Relaxed structures: Sr2HfTiO6

Biaxial strain was applied to Sr2HfTiO6 in the (001) plane. Positive strain is tensile. Indices refer to the conventional cell of the ordered crystal (Amm2). On the cubic axes of the simpler crystal in which Ti and Hf aren't told apart, (001) is of the type {110}. The atoms and the rest of the lattice relaxed, so that the only stress is the imposed one.

Sr2HfTiO6 (Amm2), unstable to distortion according to a learned potential, relaxed in PBEsol (VASP):
{"group": "Amm2", "cell": {"a": 7.92, "b": 5.695, "c": 5.738}, "sites": [["Hf", "2a", 0, 0, 0.5059], ["O", "4c", 0.2601, 0, 0.523], ["O", "4d", 0, 0.2448, 0.766], ["O", "4e", 0.5, 0.2459, 0.2639], ["Sr", "4c", 0.2605, 0, 0.9842], ["Ti", "2b", 0.5, 0, 0.4777]]}

Sr2HfTiO6 (Amm2), -2% biaxial strain in the (001) plane, relaxed in PBEsol (VASP):
{"group": "Amm2", "cell": {"a": 7.762, "b": 5.581, "c": 5.832}, "sites": [["Hf", "2a", 0, 0, 0.5054], ["O", "4c", 0.2605, 0, 0.5294], ["O", "4d", 0, 0.2459, 0.7651], ["O", "4e", 0.5, 0.2464, 0.2634], ["Sr", "4c", 0.26, 0, 0.9807], ["Ti", "2b", 0.5, 0, 0.4752]]}

Sr2HfTiO6 (Amm2), -1% biaxial strain in the (001) plane, relaxed in PBEsol (VASP):
{"group": "Amm2", "cell": {"a": 7.841, "b": 5.638, "c": 5.784}, "sites": [["Hf", "2a", 0, 0, 0.5057], ["O", "4c", 0.2603, 0, 0.5261], ["O", "4d", 0, 0.2454, 0.7655], ["O", "4e", 0.5, 0.2462, 0.2637], ["Sr", "4c", 0.2603, 0, 0.9825], ["Ti", "2b", 0.5, 0, 0.4766]]}

Sr2HfTiO6 (Amm2), +1% biaxial strain in the (001) plane, relaxed in PBEsol (VASP):
{"group": "Amm2", "cell": {"a": 7.999, "b": 5.752, "c": 5.694}, "sites": [["Hf", "2a", 0, 0, 0.506], ["O", "4c", 0.2599, 0, 0.5204], ["O", "4d", 0, 0.2443, 0.7664], ["O", "4e", 0.5, 0.2454, 0.2641], ["Sr", "4c", 0.2608, 0, 0.9857], ["Ti", "2b", 0.5, 0, 0.4785]]}

Sr2HfTiO6 (Amm2), +2% biaxial strain in the (001) plane, relaxed in PBEsol (VASP):
{"group": "Amm2", "cell": {"a": 8.079, "b": 5.809, "c": 5.653}, "sites": [["Hf", "2a", 0, 0, 0.5061], ["O", "4c", 0.2598, 0, 0.5183], ["O", "4d", 0, 0.2441, 0.7667], ["O", "4e", 0.5, 0.2448, 0.2643], ["Sr", "4c", 0.261, 0, 0.987], ["Ti", "2b", 0.5, 0, 0.4789]]}

Sr2HfTiO6 (Amm2), +2% biaxial strain in the (001) plane, other dimensions held, relaxed in PBEsol (VASP):
{"group": "Amm2", "cell": {"a": 8.079, "b": 5.809, "c": 5.738}, "sites": [["Hf", "2a", 0, 0, 0.506], ["O", "4c", 0.2599, 0, 0.5213], ["O", "4d", 0, 0.2438, 0.7678], ["O", "4e", 0.5, 0.2443, 0.2671], ["Sr", "4c", 0.2607, 0, 0.9816], ["Ti", "2b", 0.5, 0, 0.4762]]}
